Trigonal Zr3Nb3C4 from first principles

Zr3Nb3C4 was built from Ti3V3C4 (P3m1; itself made from Ti3C2 by substitution) by replacing V by Nb, then replacing Ti by Zr.

LDA: plane-wave DFT, gave the structure
PET-OMAD-S: machine-learned potential, relaxed for itself
r2SCAN: meta-GGA DFT, relaxed for itself

Computing times, on virtual CPUs of a shared Intel Xeon (Granite Rapids) server
Method | k-points | One run
LDA | 13×13×2 | 82 s on 1 CPU
r2SCAN | 13×13×2 | 49 s on 1 CPU
PET-OMAD-S | n/a | under 1 s on 1 CPU
One run is the wall time to compute the 10-atom cell from scratch, at fixed geometry with those k-points, plus any analysis of its bands, orbitals and charges, which differs between methods.

A machine-learned potential finds that this structure, once disturbed, distorts and gains at least 94 meV per atom. The density of states is a broadened average over interpolated bands, and can be 20% or more from the value at the Fermi level itself. The formation energy's elemental references include diamond-cubic C.

Property | Method and value
Formation energy (eV/atom) | LDA gives −0.567, PET-OMAD-S gives −0.588, r2SCAN gives −0.639
Volume per atom (Å³) | LDA gives 13.87, PET-OMAD-S gives 14.30, r2SCAN gives 14.56
Density of states at E_F (states/eV per atom) | LDA gives 0.56, r2SCAN gives 0.60

It has no band gap in LDA, and the states at the Fermi level are mainly Nb d and Zr d.

At 0 K, PET-OMAD-S finds it unstable, with imaginary vibration at the zone centre (down to 42i cm⁻¹).

The crystal is trigonal (P3m1). Its primitive cell in fractional coordinates:
a, b, c = 3.187, 3.187, 15.776 Å; α, β, γ = 90°, 90°, 120°
C 0.6667 0.3333 0.9156
C 0.3333 0.6667 0.408
C 0.6667 0.3333 0.5886
C 0.3333 0.6667 0.0801
Zr 0.6667 0.3333 0.1582
Zr 0.3333 0.6667 0.6648
Zr 0 0 0.4991
Nb 0.3333 0.6667 0.8473
Nb 0.6667 0.3333 0.3391
Nb 0 0 0.9993